Relaxed structures: IrPtSi

In IrPtSi, every Ir atom was replaced by Co, Rh or Pd. Each began in the structure of IrPtSi, and the atoms and the lattice relaxed within its symmetry.

IrPtSi (F-43m), relaxed in vdW-DF3-opt2 (Quantum ESPRESSO):
{"group": "F-43m", "cell": {"a": 5.653}, "sites": [["Ir", "4a", 0, 0, 0], ["Pt", "4b", 0, 0, 0.5], ["Si", "4c", 0.25, 0.25, 0.25]]}

IrPtSi (F-43m), relaxed in LDA (Quantum ESPRESSO):
{"group": "F-43m", "cell": {"a": 5.586}, "sites": [["Ir", "4a", 0, 0, 0], ["Pt", "4b", 0, 0, 0.5], ["Si", "4c", 0.25, 0.25, 0.25]]}

IrPtSi (F-43m), relaxed in revTPSS (VASP):
{"group": "F-43m", "cell": {"a": 5.619}, "sites": [["Ir", "4a", 0, 0, 0], ["Pt", "4b", 0, 0, 0.5], ["Si", "4c", 0.25, 0.25, 0.25]]}

IrPtSi (F-43m), relaxed in BLYP (SIESTA):
{"group": "F-43m", "cell": {"a": 5.775}, "sites": [["Ir", "4a", 0, 0, 0], ["Pt", "4b", 0, 0, 0.5], ["Si", "4c", 0.25, 0.25, 0.25]]}

CoPtSi (F-43m), relaxed in LDA (Quantum ESPRESSO):
{"group": "F-43m", "cell": {"a": 5.403}, "sites": [["Co", "4a", 0, 0, 0], ["Pt", "4b", 0, 0, 0.5], ["Si", "4c", 0.25, 0.25, 0.25]]}

CoPtSi (F-43m), relaxed in revTPSS (VASP):
{"group": "F-43m", "cell": {"a": 5.446}, "sites": [["Co", "4a", 0, 0, 0], ["Pt", "4b", 0, 0, 0.5], ["Si", "4c", 0.25, 0.25, 0.25]]}

CoPtSi (F-43m), relaxed in HSE06 (VASP):
{"group": "F-43m", "cell": {"a": 5.444}, "sites": [["Co", "4a", 0, 0, 0], ["Pt", "4b", 0, 0, 0.5], ["Si", "4c", 0.25, 0.25, 0.25]]}

RhPtSi (F-43m), relaxed in revTPSS (VASP):
{"group": "F-43m", "cell": {"a": 5.606}, "sites": [["Pt", "4b", 0, 0, 0.5], ["Rh", "4a", 0, 0, 0], ["Si", "4c", 0.25, 0.25, 0.25]]}

PdPtSi (F-43m), relaxed in vdW-DF3-opt2 (Quantum ESPRESSO):
{"group": "F-43m", "cell": {"a": 5.702}, "sites": [["Pd", "4a", 0, 0, 0], ["Pt", "4b", 0, 0, 0.5], ["Si", "4c", 0.25, 0.25, 0.25]]}

PdPtSi (F-43m), relaxed in LDA (Quantum ESPRESSO):
{"group": "F-43m", "cell": {"a": 5.624}, "sites": [["Pd", "4a", 0, 0, 0], ["Pt", "4b", 0, 0, 0.5], ["Si", "4c", 0.25, 0.25, 0.25]]}

PdPtSi (F-43m), relaxed in revTPSS (VASP):
{"group": "F-43m", "cell": {"a": 5.664}, "sites": [["Pd", "4a", 0, 0, 0], ["Pt", "4b", 0, 0, 0.5], ["Si", "4c", 0.25, 0.25, 0.25]]}

PdPtSi (F-43m), relaxed in HSE06 (VASP):
{"group": "F-43m", "cell": {"a": 5.677}, "sites": [["Pd", "4a", 0, 0, 0], ["Pt", "4b", 0, 0, 0.5], ["Si", "4c", 0.25, 0.25, 0.25]]}

PdPtSi (F-43m), relaxed in BLYP (SIESTA):
{"group": "F-43m", "cell": {"a": 5.846}, "sites": [["Pd", "4a", 0, 0, 0], ["Pt", "4b", 0, 0, 0.5], ["Si", "4c", 0.25, 0.25, 0.25]]}

CoPtSi (F-43m), held on the lattice of IrPtSi, spin-polarized, relaxed in r2SCAN (VASP):
{"group": "F-43m", "cell": {"a": 5.643}, "sites": [["Co", "4a", 0, 0, 0], ["Pt", "4b", 0, 0, 0.5], ["Si", "4c", 0.25, 0.25, 0.25]]}

CoPtSi (F-43m), held on the lattice of IrPtSi, spin-polarized, relaxed in PBEsol (VASP):
{"group": "F-43m", "cell": {"a": 5.625}, "sites": [["Co", "4a", 0, 0, 0], ["Pt", "4b", 0, 0, 0.5], ["Si", "4c", 0.25, 0.25, 0.25]]}

CoPtSi (F-43m), held on the lattice of IrPtSi, spin-polarized, relaxed in LDA (Quantum ESPRESSO):
{"group": "F-43m", "cell": {"a": 5.586}, "sites": [["Co", "4a", 0, 0, 0], ["Pt", "4b", 0, 0, 0.5], ["Si", "4c", 0.25, 0.25, 0.25]]}

CoPtSi (F-43m), held on the lattice of IrPtSi, spin-polarized, relaxed in revTPSS (VASP):
{"group": "F-43m", "cell": {"a": 5.619}, "sites": [["Co", "4a", 0, 0, 0], ["Pt", "4b", 0, 0, 0.5], ["Si", "4c", 0.25, 0.25, 0.25]]}

CoPtSi (F-43m), held on the lattice of IrPtSi, spin-polarized, relaxed in HSE06 (VASP):
{"group": "F-43m", "cell": {"a": 5.623}, "sites": [["Co", "4a", 0, 0, 0], ["Pt", "4b", 0, 0, 0.5], ["Si", "4c", 0.25, 0.25, 0.25]]}
